Relaxed structures: PtNiGe2

Films of PtNiGe2 with (100) faces were cut to different thicknesses. Each has the bulk's composition, and bare surfaces. Indices refer to the conventional cell of the ordered crystal (Pmn21). The in-plane lattice was held at the bulk's, and all atoms relaxed.

PtNiGe2 (Pmn21), relaxed in r2SCAN (VASP):
{"group": "Pmn2_1", "cell": {"a": 3.619, "b": 5.512, "c": 6.01}, "sites": [["Ge", "2a", 0, 0.4304, 0.0903], ["Ge", "2a", 0, 0.9419, 0.4118], ["Ni", "2a", 0, 0.7492, 0.8067], ["Pt", "2a", 0, 0.2558, 0.6911]]}

The (100) surface of PtNiGe2 (Pmn21), 3.6 Å film, relaxed in r2SCAN (VASP):
8
Lattice="5.5129 0 0 0 6.0095 0 0 0 14.8066" pbc="T T F"
Ge 0 0 6.023
Ge 2.757 3.004 6.023
Ni 1.378 1.502 7.403
Pt 4.135 1.502 7.404
Pt 1.378 4.507 7.403
Ni 4.135 4.507 7.403
Ge 2.756 0 8.784
Ge 0 3.005 8.784

The (100) surface of PtNiGe2 (Pmn21), 3.6 Å film, relaxed in PBEsol (Quantum ESPRESSO):
8
Lattice="5.4949 0 0 0 5.9309 0 0 0 14.8066" pbc="T T F"
Ge 0 0 6.004
Ge 2.747 2.966 6.004
Ni 1.374 1.483 7.403
Pt 4.121 1.483 7.403
Pt 1.374 4.448 7.404
Ni 4.121 4.448 7.403
Ge 2.748 0 8.803
Ge 0 2.965 8.803

The (100) surface of PtNiGe2 (Pmn21), 5.4 Å film, relaxed in r2SCAN (VASP):
12
Lattice="5.5129 0 0 0 6.0095 0 0 0 16.6132" pbc="T T F"
Ge 5.074 0.335 6.499
Ge 2.415 2.569 6.57
Pt 1.46 4.858 6.586
Ni 4.171 4.191 6.898
Ni 1.342 1.234 8.307
Pt 4.135 1.837 8.307
Ge 0.414 3.478 8.307
Ge 3.028 5.602 8.307
Ni 4.171 4.191 9.715
Ge 2.415 2.569 10.044
Pt 1.46 4.858 10.028
Ge 5.074 0.335 10.115

The (100) surface of PtNiGe2 (Pmn21), 7.2 Å film, relaxed in r2SCAN (VASP):
16
Lattice="5.5129 0 0 0 6.0095 0 0 0 18.4198" pbc="T T F"
Ge 5.006 0.319 6.377
Ge 2.301 2.566 6.499
Pt 1.422 4.874 6.664
Ni 4.12 4.199 6.85
Pt 4.097 1.826 8.153
Ni 1.341 1.214 8.266
Ge 0.323 3.521 8.367
Ge 3.051 5.519 8.405
Ge 2.462 2.514 10.014
Ge 5.19 0.516 10.053
Ni 4.172 4.219 10.154
Pt 1.416 4.831 10.267
Ni 1.393 1.194 11.57
Pt 4.091 1.869 11.756
Ge 3.212 5.571 11.921
Ge 0.507 3.324 12.043
